Computed properties of Sc5Bi4Te (I4/mmm)

Sc5Bi4Te was derived from Sc5Bi4Se (I4/mmm) by replacing Se by Te.

How was it computed?
r2SCAN: meta-GGA DFT (VASP), gave the structure
PBEsol: plane-wave DFT (VASP), relaxed for itself
SevenNet-0: machine-learned potential, relaxed for itself
BEEF-vdW: plane-wave DFT (VASP), relaxed for itself

Computing times, on virtual CPUs of a shared Intel Xeon server
Method | k-points | One run
r2SCAN (VASP) | 7×7×7 | 3.7 min on 6 CPUs
PBEsol (VASP) | 7×7×7 | 4.2 min on 2 CPUs
BEEF-vdW (VASP) | 7×7×7 | 2.5 min on 8 CPUs
SevenNet-0 | n/a | under 1 s on 1 CPU
One run is the wall time to compute the 10-atom cell from scratch, at fixed geometry with those k-points, plus any analysis of its bands, orbitals and charges, which differs between methods.

BEEF-vdW is a GGA with nonlocal correlation for dispersion forces, fitted with surface chemistry in mind. The density of states is a broadened average over interpolated bands, and can be 20% or more from the value at the Fermi level itself.

Where are the atoms?
The crystal is tetragonal (I4/mmm). Its primitive cell in POSCAR format:
Sc5Bi4Te
1.0
0 -4.2367 0
-4.2367 0 0
2.1183 -2.1183 -14.967
Sc Te Bi
5 1 4
Direct
0 0 0
0.2 0.8 0.5999
0.8 0.2 0.4001
0.4 0.6 0.2001
0.6 0.4 0.7999
0.5 0.5 0
0.0994 0.9006 0.8013
0.9006 0.0994 0.1987
0.3003 0.6997 0.3995
0.6997 0.3003 0.6005

What does the calculation predict?
Formation energy (eV/atom): r2SCAN gives −0.954, PBEsol gives −0.828, SevenNet-0 gives −0.816
Volume per atom (Å³): r2SCAN gives 26.86, PBEsol gives 25.87, SevenNet-0 gives 27.11, BEEF-vdW gives 27.54
Bulk modulus (GPa): SevenNet-0 gives 57
Density of states at E_F (states/eV per atom): r2SCAN gives 0.30, PBEsol gives 0.32, BEEF-vdW gives 0.35

It has no band gap in r2SCAN, and the states at the Fermi level are mainly Sc d.

What is known of its stability?
At 0 K, SevenNet-0 finds it unstable, with imaginary vibration in a supercell of 40 atoms (down to 38i cm⁻¹).